Relaxed structures: InGa2Al3N6

One point defect at a time was put into InGa2Al3N6: N vacancy (site 2 of 6); N vacancy (site 6 of 6); Al-on-Ga antisite (site 2 of 2). The perfect cell has 36 atoms. Its lattice was held, and the atoms relaxed.

InGa2Al3N6 (Cm), relaxed in PBE (VASP):
{"group": "Cm", "cell": {"a": 11.916, "b": 3.222, "c": 7.662, "beta": 104.98}, "sites": [["Al", "2a", 0.2263, 0, 0.4455], ["Al", "2a", 0.2809, 0, 0.0587], ["Al", "2a", 0.4406, 0.5, 0.3944], ["Ga", "2a", 0.113, 0.5, 0.7141], ["Ga", "2a", 0.3849, 0.5, 0.771], ["In", "2a", 0.0558, 0.5, 0.1136], ["N", "2a", 0.0967, 0, 0.5569], ["N", "2a", 0.1709, 0, 0.1939], ["N", "2a", 0.2644, 0.5, 0.9111], ["N", "2a", 0.3152, 0.5, 0.5115], ["N", "2a", 0.4201, 0, 0.2519], ["N", "2a", 0.4812, 0, 0.8276]]}

A neutral N vacancy (site 2 of 6) in InGa2Al3N6 (Cm), 36-atom cell, spin-polarized, relaxed in PBE (VASP):
35
Lattice="-1.9986 0 7.3968 -5.958 -4.8331 -0.0144 5.958 -4.8331 0.0144" pbc="T T T"
Al -2.723 -4.833 0.418
Al 3.262 -6.507 0.478
Al 3.262 -3.159 0.478
In 0.443 -8.051 0.833
In 0.446 -4.833 0.791
In 0.443 -1.615 0.833
N 1.672 -6.423 1.429
N -4.305 -4.833 1.413
N 1.672 -3.243 1.429
N -1.446 -4.833 1.84
N -1.442 -8.054 1.883
N -1.442 -1.612 1.883
Al -1.496 -6.43 2.916
Al -1.496 -3.236 2.916
Al 4.46 -4.833 2.967
Al 1.808 -6.426 3.309
Al -4.157 -4.833 3.28
Al 1.808 -3.24 3.309
N -3.232 -6.447 3.757
N -3.232 -3.219 3.757
N 2.734 -4.833 3.851
N 0.037 -6.446 4.091
N -5.911 -4.833 4.113
N 0.037 -3.221 4.091
Ga -0.087 -8.039 5.267
Ga -0.102 -4.833 5.313
Ga -0.087 -1.627 5.267
Ga -2.924 -6.455 5.677
Ga -2.924 -3.211 5.677
Ga 2.995 -4.833 5.84
N -1.864 -8.032 6.115
N -1.951 -4.833 6.094
N -1.864 -1.634 6.115
N -4.631 -6.453 6.72
N -4.631 -3.213 6.72

A neutral N vacancy (site 6 of 6) in InGa2Al3N6 (Cm), 36-atom cell, spin-polarized, relaxed in PBE (VASP):
35
Lattice="-1.9986 0 7.3968 -5.958 -4.8331 -0.0144 5.958 -4.8331 0.0144" pbc="T T T"
Al 3.253 -6.444 0.305
Al -2.769 -4.864 0.43
Al 3.189 -3.191 0.444
In 0.469 -8.052 0.843
In 0.469 -4.836 0.843
In 0.125 -1.611 0.966
N 1.769 -6.444 1.429
N -4.367 -4.899 1.413
N 1.591 -3.156 1.428
N -1.457 -8.049 1.851
N -1.457 -4.839 1.851
Al -1.491 -6.444 2.916
Al 4.487 -4.758 3.005
Al -1.471 -3.297 2.991
Al 1.849 -6.444 3.297
Al -4.15 -4.852 3.267
Al 1.808 -3.203 3.282
N -3.211 -6.444 3.779
N 2.747 -4.819 3.783
N -3.211 -3.236 3.769
N 0.067 -6.444 4.093
N -5.894 -4.828 4.12
N 0.064 -3.227 4.135
Ga -0.072 -8.047 5.276
Ga -0.072 -4.841 5.276
Ga -0.097 -1.611 5.311
Ga -2.914 -6.444 5.704
Ga 3.07 -4.828 5.724
Ga -2.888 -3.227 5.709
N -1.861 -8.043 6.118
N -1.861 -4.845 6.118
N -1.879 -1.611 6.125
N -4.622 -6.444 6.724
N 1.331 -4.802 6.723
N -4.627 -3.253 6.709

A neutral Al-on-Ga antisite (site 2 of 2) in InGa2Al3N6 (Cm), 36-atom cell, relaxed in PBE (VASP):
36
Lattice="-1.9986 0 7.3968 -5.958 -4.8331 -0.0144 5.958 -4.8331 0.0144" pbc="T T T"
Al 3.238 -6.437 0.436
Al -2.731 -4.833 0.429
Al 3.238 -3.229 0.436
In 0.437 -8.056 0.835
In 0.436 -4.833 0.843
In 0.437 -1.61 0.835
N 1.654 -6.442 1.436
N -4.311 -4.833 1.426
N 1.654 -3.224 1.436
N -1.457 -8.057 1.864
N -1.457 -4.833 1.861
N -1.457 -1.609 1.864
Al -1.497 -6.444 2.915
Al 4.458 -4.833 2.939
Al -1.497 -3.222 2.915
Al 1.81 -6.441 3.306
Al -4.153 -4.833 3.288
Al 1.81 -3.225 3.306
N -3.224 -6.444 3.778
N 2.738 -4.833 3.842
N -3.224 -3.223 3.778
N 0.037 -6.447 4.123
N -5.919 -4.833 4.108
N 0.037 -3.219 4.123
Ga -0.093 -8.059 5.288
Ga -0.068 -4.833 5.285
Ga -0.093 -1.607 5.288
Ga -2.912 -6.452 5.699
Al 3.05 -4.833 5.709
Ga -2.912 -3.214 5.699
N -1.909 -8.098 6.109
N -1.872 -4.833 6.12
N -1.909 -1.568 6.109
N -4.633 -6.444 6.732
N 1.386 -4.833 6.72
N -4.633 -3.222 6.732
